Relaxed structures: As5Te7I

One point defect at a time was put into As5Te7I: As vacancy (site 4 of 5); I-on-Te antisite (site 3 of 7). The perfect cell has 26 atoms. Its lattice was held, and the atoms relaxed.

As5Te7I (P1), relaxed in r2SCAN+D3(BJ) (VASP):
26
Lattice="-7.2756 1.9928 -0.0426 0 7.971 0 -2.499 -1.9928 -13.5513" pbc="T T T"
Te -7.067 0 -11.607
Te -7.067 3.985 -11.607
I -3.391 0 -11.037
I -3.391 3.986 -11.037
As -8.147 1.994 -10.156
As -8.147 5.98 -10.156
As -4.852 1.991 -8.539
As -4.852 5.977 -8.539
Te -2.349 1.992 -7.686
Te -2.349 5.977 -7.686
Te -5.907 3.984 -7.057
Te -5.907 7.97 -7.057
As -3.166 0 -5.691
As -3.166 3.985 -5.691
Te -7.985 1.993 -4.611
Te -7.985 5.979 -4.611
Te -4.187 1.992 -3.98
Te -4.187 5.977 -3.98
As -1.725 1.993 -2.796
As -1.725 5.979 -2.796
Te -6.278 3.986 -1.621
Te -6.278 7.972 -1.621
Te -2.532 3.986 -0.853
Te -2.532 7.971 -0.853
As -7.277 1.994 -0.095
As -7.277 5.98 -0.095

A neutral As vacancy (site 4 of 5) in As5Te7I (P1), 26-atom cell, relaxed in r2SCAN+D3(BJ) (VASP):
25
Lattice="-7.2756 1.9928 -0.0426 0 7.971 0 -2.499 -1.9928 -13.5513" pbc="T T T"
Te -7.065 -0.039 -11.419
Te -7.086 4.038 -11.417
I -3.435 3.997 -10.998
I -3.374 -0.004 -10.95
As -8.093 1.994 -10.099
As -8.341 5.981 -9.884
As -4.91 1.993 -8.559
As -4.944 6.018 -8.557
Te -2.412 1.989 -7.668
Te -2.425 6.02 -7.658
Te -5.954 3.997 -7.075
Te -5.975 8.001 -7.064
As -3.119 4.038 -5.918
Te -0.979 0.005 -4.668
Te -8.015 5.976 -4.727
Te -4.39 1.976 -3.861
Te -4.255 5.958 -3.889
As -1.889 1.907 -2.936
As -1.774 6.018 -2.926
Te -5.948 3.947 -1.776
Te -6.065 7.956 -1.622
Te -2.352 7.96 -0.865
Te -2.308 3.971 -0.772
As -7.072 2.007 -0.197
As -7.083 5.926 -0.185

A neutral As vacancy (site 4 of 5) in As5Te7I (P1), 26-atom cell, relaxed in rev-vdW-DF2 (VASP):
25
Lattice="-7.1462 2.0197 -0.1038 0 8.079 0 -2.5699 -2.0197 -13.3193" pbc="T T T"
Te -7.05 -0.049 -11.405
Te -7.04 4.076 -11.447
I -3.497 -0.001 -10.86
I -3.612 4.042 -10.833
As -7.989 2.039 -10.004
As -8.358 6.095 -9.668
As -4.925 2.01 -8.507
As -4.908 6.086 -8.509
Te -2.364 1.992 -7.624
Te -2.313 6.065 -7.623
Te -5.969 4.052 -6.979
Te -5.923 8.082 -6.937
As -3.212 4.049 -5.649
Te -7.962 2.02 -4.696
Te -7.825 6.069 -4.686
Te -4.254 1.957 -3.937
Te -4.211 6.099 -3.939
As -1.741 1.96 -2.824
As -1.737 6.108 -2.784
Te -5.883 4.019 -1.784
Te -6.008 8.073 -1.647
Te -2.449 8.097 -0.804
Te -2.425 4.035 -0.705
As -6.928 2.047 -0.107
As -6.947 6.005 -0.13

A neutral I-on-Te antisite (site 3 of 7) in As5Te7I (P1), 26-atom cell, spin-polarized, relaxed in r2SCAN+D3(BJ) (VASP):
26
Lattice="-7.2756 1.9928 -0.0426 0 7.971 0 -2.499 -1.9928 -13.5513" pbc="T T T"
As -2.639 -1.876 -13.429
As -2.667 1.844 -13.395
Te -7.071 -0.04 -11.568
Te -7.001 4.015 -11.56
I -3.361 0.029 -11.295
I -3.439 3.972 -10.96
As -8.148 5.995 -10.096
As -7.471 1.987 -9.896
As -5.082 1.962 -8.661
As -4.826 5.999 -8.601
Te -2.333 6.008 -7.763
Te -2.287 1.967 -7.691
Te -5.909 3.997 -7.119
Te -5.947 7.944 -7.083
As -3.166 0.058 -5.773
As -3.107 3.921 -5.84
Te -8.016 1.996 -4.631
Te -7.983 5.973 -4.637
Te -4.186 2.023 -4.065
Te -4.206 5.967 -4.017
As -1.835 5.983 -2.862
As -1.751 1.997 -2.824
Te -6.346 3.99 -1.497
I -6.224 7.994 -1.509
Te -2.572 7.983 -0.865
Te -2.6 3.964 -0.839

A neutral I-on-Te antisite (site 3 of 7) in As5Te7I (P1), 26-atom cell, spin-polarized, relaxed in rev-vdW-DF2 (VASP):
26
Lattice="-7.1462 2.0197 -0.1038 0 8.079 0 -2.5699 -2.0197 -13.3193" pbc="T T T"
As -2.646 -1.885 -13.091
As -2.657 1.893 -13.096
Te -7.008 -0.026 -11.514
Te -6.96 4.061 -11.512
I -3.433 0.032 -10.968
I -3.527 4.028 -10.801
As -8.021 6.083 -9.948
As -7.522 2.016 -9.8
As -5.113 2.004 -8.603
As -4.899 6.069 -8.557
Te -2.231 1.98 -7.671
Te -2.304 6.075 -7.721
Te -5.95 4.057 -7.004
Te -5.964 8.055 -6.987
As -3.099 3.975 -5.8
As -3.155 0.055 -5.729
Te -7.839 2.012 -4.614
Te -7.817 6.06 -4.623
Te -4.194 2.04 -4.014
Te -4.214 6.035 -3.996
As -1.827 6.062 -2.769
As -1.726 2.019 -2.739
Te -6.169 4.045 -1.537
I -6.101 8.089 -1.505
Te -2.603 4.019 -0.777
Te -2.572 8.097 -0.788
